Relaxed structures: Ga5PAs2Sb2

Films of Ga5PAs2Sb2 with (100) faces were cut to different thicknesses. Each has the bulk's composition, and bare surfaces. Indices refer to the conventional cell of the ordered crystal (Imm2). The in-plane lattice was held at the bulk's, and all atoms relaxed.

The (100) surface of Ga5PAs2Sb2 (Imm2), 4.2 Å film, relaxed in PBE (VASP):
20
Lattice="5.8536 0 0 0 20.8807 0 0 0 15.0838" pbc="T T F"
Sb 4.184 4.138 6.059
Sb 4.184 16.742 6.059
As 4.165 8.418 6.3
As 4.165 12.463 6.3
P 4.146 0 6.488
Ga 3.195 6.34 7.237
Ga 3.101 10.44 7.241
Ga 3.195 14.541 7.237
Ga 3.125 1.985 7.25
Ga 3.125 18.896 7.25
Ga 0.174 0 7.843
Ga 0.268 4.101 7.847
Ga 0.198 8.455 7.834
Ga 0.198 12.425 7.834
Ga 0.268 16.78 7.847
P 1.219 10.44 8.595
As 1.239 2.022 8.784
As 1.239 18.858 8.784
Sb 1.258 6.302 9.025
Sb 1.258 14.579 9.025

The (100) surface of Ga5PAs2Sb2 (Imm2), 6.3 Å film, relaxed in PBE (VASP):
30
Lattice="5.8536 0 0 0 20.8807 0 0 0 17.1676" pbc="T T F"
Sb 4.476 4.092 6.095
Sb 4.476 16.789 6.095
As 4.398 8.493 6.323
As 4.398 12.388 6.323
P 4.349 0 6.463
Ga 3.256 6.361 6.834
Ga 3.256 14.519 6.834
Ga 3.108 1.952 6.92
Ga 3.108 18.929 6.92
Ga 3.027 10.44 6.974
Ga 5.508 0 8.584
As 1.247 1.99 8.584
Ga 5.62 4.036 8.584
Sb 1.243 6.308 8.584
Ga 5.548 8.536 8.584
P 1.229 10.44 8.584
Ga 5.548 12.345 8.584
Sb 1.243 14.573 8.584
Ga 5.62 16.844 8.584
As 1.247 18.89 8.584
Ga 3.108 1.952 10.248
Ga 3.027 10.44 10.194
Ga 3.108 18.929 10.248
Ga 3.256 6.361 10.334
Ga 3.256 14.519 10.334
P 4.349 0 10.705
As 4.398 8.493 10.845
As 4.398 12.388 10.845
Sb 4.476 4.092 11.073
Sb 4.476 16.789 11.073

The (100) surface of Ga5PAs2Sb2 (Imm2), 8.3 Å film, relaxed in PBE (VASP):
40
Lattice="5.8536 0 0 0 20.8807 0 0 0 19.2514" pbc="T T F"
Sb 4.452 4.076 6.034
Sb 4.452 16.805 6.034
As 4.404 8.512 6.31
As 4.404 12.368 6.31
P 4.365 0 6.507
Ga 3.337 6.364 6.898
Ga 3.337 14.517 6.898
Ga 3.16 1.952 7.038
Ga 3.16 18.929 7.038
Ga 3.073 10.44 7.095
Ga 5.77 4.052 8.4
Ga 5.77 16.828 8.4
Ga 5.599 0 8.549
Ga 5.662 8.516 8.477
Ga 5.662 12.365 8.477
Sb 1.336 6.315 8.615
Sb 1.336 14.566 8.615
As 1.305 1.982 8.663
P 1.281 10.44 8.658
As 1.305 18.899 8.663
P 4.207 0 10.593
Sb 4.263 4.126 10.637
As 4.232 8.458 10.588
As 4.232 12.422 10.588
Sb 4.263 16.755 10.637
Ga 2.672 10.44 10.703
Ga 2.735 1.925 10.774
Ga 2.735 18.956 10.774
Ga 2.843 6.388 10.852
Ga 2.843 14.493 10.852
Ga 0.146 0 12.156
Ga 0.233 8.488 12.213
Ga 0.233 12.392 12.213
Ga 0.41 4.077 12.354
Ga 0.41 16.804 12.354
P 1.438 10.44 12.745
As 1.477 1.928 12.942
As 1.477 18.953 12.942
Sb 1.525 6.365 13.217
Sb 1.525 14.516 13.217
